Relaxed structures: MoIr3

In MoIr3, every Ir atom was replaced by Ni or Cu. Each began in the structure of MoIr3, and the atoms and the lattice relaxed within its symmetry.

MoIr3 (P63/mmc), relaxed in AM05 (VASP):
{"group": "P6_3/mmc", "cell": {"a": 5.47, "c": 4.363}, "sites": [["Ir", "6h", 0.1664, 0.3328, 0.25], ["Mo", "2d", "1/3", "2/3", 0.75]]}

MoNi3 (P63/mmc), relaxed in AM05 (VASP):
{"group": "P6_3/mmc", "cell": {"a": 5.009, "c": 4.204}, "sites": [["Mo", "2d", "1/3", "2/3", 0.75], ["Ni", "6h", 0.1667, 0.3333, 0.25]]}

MoNi3 (P63/mmc), relaxed in BEEF-vdW (VASP):
{"group": "P6_3/mmc", "cell": {"a": 5.105, "c": 4.285}, "sites": [["Mo", "2d", "1/3", "2/3", 0.75], ["Ni", "6h", 0.1669, 0.3339, 0.25]]}

MoNi3 (P63/mmc), relaxed in r2SCAN+rVV10 (our DFT code):
{"group": "P6_3/mmc", "cell": {"a": 5.014, "c": 4.217}, "sites": [["Mo", "2d", "1/3", "2/3", 0.75], ["Ni", "6h", 0.1662, 0.3325, 0.25]]}

MoNi3 (P63/mmc), relaxed in LDA (SIESTA):
{"group": "P6_3/mmc", "cell": {"a": 4.978, "c": 4.167}, "sites": [["Mo", "2d", "1/3", "2/3", 0.75], ["Ni", "6h", 0.1663, 0.3326, 0.25]]}

MoCu3 (P63/mmc), unstable to distortion according to a learned potential, relaxed in PBEsol (our DFT code):
{"group": "P6_3/mmc", "cell": {"a": 5.292, "c": 4.108}, "sites": [["Cu", "6h", 0.163, 0.326, 0.25], ["Mo", "2d", "1/3", "2/3", 0.75]]}

MoCu3 (P63/mmc), unstable to distortion according to a learned potential, relaxed in AM05 (VASP):
{"group": "P6_3/mmc", "cell": {"a": 5.289, "c": 4.108}, "sites": [["Cu", "6h", 0.163, 0.3261, 0.25], ["Mo", "2d", "1/3", "2/3", 0.75]]}

MoCu3 (P63/mmc), unstable to distortion according to a learned potential, relaxed in BEEF-vdW (VASP):
{"group": "P6_3/mmc", "cell": {"a": 5.406, "c": 4.199}, "sites": [["Cu", "6h", 0.1639, 0.3278, 0.25], ["Mo", "2d", "1/3", "2/3", 0.75]]}

MoCu3 (P63/mmc), unstable to distortion according to a learned potential, relaxed in r2SCAN+rVV10 (our DFT code):
{"group": "P6_3/mmc", "cell": {"a": 5.298, "c": 4.11}, "sites": [["Cu", "6h", 0.1625, 0.3251, 0.25], ["Mo", "2d", "1/3", "2/3", 0.75]]}

MoCu3 (P63/mmc), unstable to distortion according to a learned potential, relaxed in HSE06 (our DFT code):
{"group": "P6_3/mmc", "cell": {"a": 5.347, "c": 4.137}, "sites": [["Cu", "6h", 0.164, 0.328, 0.25], ["Mo", "2d", "1/3", "2/3", 0.75]]}

MoCu3 (P63/mmc), held on the lattice of MoIr3, relaxed in r2SCAN (our DFT code):
{"group": "P6_3/mmc", "cell": {"a": 5.503, "c": 4.387}, "sites": [["Cu", "6h", 0.1669, 0.3338, 0.25], ["Mo", "2d", "1/3", "2/3", 0.75]]}

MoCu3 (P63/mmc), held on the lattice of MoIr3, relaxed in PBEsol (our DFT code):
{"group": "P6_3/mmc", "cell": {"a": 5.481, "c": 4.37}, "sites": [["Cu", "6h", 0.167, 0.334, 0.25], ["Mo", "2d", "1/3", "2/3", 0.75]]}

MoCu3 (P63/mmc), held on the lattice of MoIr3, relaxed in AM05 (VASP):
{"group": "P6_3/mmc", "cell": {"a": 5.47, "c": 4.363}, "sites": [["Cu", "6h", 0.1667, 0.3334, 0.25], ["Mo", "2d", "1/3", "2/3", 0.75]]}

MoCu3 (P63/mmc), held on the lattice of MoIr3, relaxed in BEEF-vdW (VASP):
{"group": "P6_3/mmc", "cell": {"a": 5.551, "c": 4.425}, "sites": [["Cu", "6h", 0.1671, 0.3342, 0.25], ["Mo", "2d", "1/3", "2/3", 0.75]]}

MoCu3 (P63/mmc), held on the lattice of MoIr3, relaxed in r2SCAN+rVV10 (our DFT code):
{"group": "P6_3/mmc", "cell": {"a": 5.488, "c": 4.376}, "sites": [["Cu", "6h", 0.1665, 0.3329, 0.25], ["Mo", "2d", "1/3", "2/3", 0.75]]}

MoCu3 (P63/mmc), held on the lattice of MoIr3, relaxed in HSE06 (our DFT code):
{"group": "P6_3/mmc", "cell": {"a": 5.471, "c": 4.363}, "sites": [["Cu", "6h", 0.1673, 0.3346, 0.25], ["Mo", "2d", "1/3", "2/3", 0.75]]}
